Crystal record: Sr6TaSO7 (F-43m)

Sr6TaSO7 was built from Ca6VO8 (Fm-3m) by replacing 12.5% of the O by S in an ordered pattern, then replacing V by Ta, then replacing Ca by Sr.

The geometry is from r2SCAN (our DFT code, 500 eV cutoff) under symmetry constraints. Values from the hybrid HSE06 (our DFT code) and PBEsol (our DFT code) follow a separate relaxation.

Computing times, on virtual CPUs of a shared AMD EPYC server
Method | k-points | One run
r2SCAN (our DFT code) | 6×6×6 | 77 s on 1 CPU
PBEsol (our DFT code) | 6×6×6 | 42 s on 1 CPU
SCAN (VASP) | 6×6×6 | not given
MS-PBEl (VASP) | 6×6×6 | not given
HSE06 (our DFT code) | 6×6×6 | 61 s on 8 CPUs
One run is the wall time to compute the 15-atom cell from scratch, at fixed geometry with those k-points, plus any analysis of its bands, orbitals and charges, which differs between methods.

The formation energy's elemental references include the S8 molecule. HSE06 tends to make a metal's bands too wide and its moments too large, so a GGA is often nearer to measurement. The density of states is a broadened average over interpolated bands, and can be 20% or more from the value at the Fermi level itself.

The crystal is cubic (F-43m). Its primitive cell in fractional coordinates:
a, b, c = 7.408, 7.408, 7.408 Å; α, β, γ = 60°, 60°, 60°
S 0.25 0.25 0.25
O 0.75 0.75 0.75
O 0.8061 0.1939 0.1939
O 0.1939 0.8061 0.8061
O 0.1939 0.8061 0.1939
O 0.8061 0.1939 0.8061
O 0.1939 0.1939 0.8061
O 0.8061 0.8061 0.1939
Sr 0.5114 0.9886 0.9886
Sr 0.5114 0.9886 0.5114
Sr 0.9886 0.5114 0.5114
Sr 0.9886 0.5114 0.9886
Sr 0.5114 0.5114 0.9886
Sr 0.9886 0.9886 0.5114
Ta 0 0 0

Property | Method and value
Formation energy (eV/atom) | r2SCAN gives −2.800, HSE06 gives −2.612, PBEsol gives −2.631
Volume per atom (Å³) | r2SCAN gives 19.16, HSE06 gives 19.20, PBEsol gives 18.58
Bulk modulus (GPa) | r2SCAN gives 69, HSE06 gives 75, PBEsol gives 71
Density of states within 0.4 eV of E_F (states/eV per atom) | r2SCAN gives 0.30, HSE06 gives 0.22, PBEsol gives 0.32

It has no band gap in r2SCAN. It has none in HSE06 either.

At 0 K, PBEsol finds a vibration that is very soft or unstable.